Computed properties of Mg2PtZn (P63/mmc)

Mg2PtZn was built from Mg2PtAl (P63/mmc) by replacing Al by Zn.

Our DFT code relaxed the cell in r2SCAN, with our DFT code's soft PAW datasets, plane waves to 500 eV, Gaussian smearing of 0.1 eV. A copy was also relaxed with the hybrid HSE06 (our DFT code) and PBEsol (our DFT code).

Computing times, on virtual CPUs of a shared AMD EPYC server
Method | k-points | One run
r2SCAN (our DFT code) | 11×11×5 | 46 s on 1 CPU
PBEsol (our DFT code) | 11×11×5 | 31 s on 1 CPU
r2SCAN-L (VASP) | 11×11×5 | not given
r2SCAN+D3(BJ)-ATM (our DFT code) | 11×11×5 | 31 s on 1 CPU
HISS (our DFT code) | 9×9×4 | 46 s on 6 CPUs
HSE06 (our DFT code) | 9×9×4 | 45 s on 6 CPUs
One run is the wall time to compute the 8-atom cell from scratch, at fixed geometry with those k-points, plus any analysis of its bands, orbitals and charges, which differs between methods.

HSE06 tends to make a metal's bands too wide and its moments too large, so a GGA is often nearer to measurement. The density of states is a broadened average over interpolated bands, and can be 20% or more from the value at the Fermi level itself.

The crystal is hexagonal (P63/mmc). Its primitive cell in JSON:
{"lattice_angstrom": [[4.4176, 0.0, 0.0], [-2.2088, 3.8257, 0.0], [0.0, 0.0, 8.3479]], "species": ["Mg", "Mg", "Mg", "Mg", "Zn", "Zn", "Pt", "Pt"], "fractional": [[0.3333, 0.6667, 0.5837], [0.6667, 0.3333, 0.4163], [0.6667, 0.3333, 0.0837], [0.3333, 0.6667, 0.9163], [0.0, 0.0, 0.25], [0.0, 0.0, 0.75], [0.3333, 0.6667, 0.25], [0.6667, 0.3333, 0.75]]}

Property | Method and value
Formation energy (eV/atom) | r2SCAN gives −0.582, HSE06 gives −0.614, PBEsol gives −0.522
Volume per atom (Å³) | r2SCAN gives 17.64, HSE06 gives 17.88, PBEsol gives 17.48
Bulk modulus (GPa) | PBEsol gives 91
Density of states at E_F (states/eV per atom) | r2SCAN gives 0.43, HSE06 gives 0.42, PBEsol gives 0.44
Shear modulus (GPa) | PBEsol gives 32

It has no band gap in r2SCAN. It has none in HISS or HSE06 either.

At 0 K, PBEsol finds an imaginary vibration in a supercell of 256 atoms, which may only come from too few k-points, though HSE06 finds no imaginary vibration at the zone centre.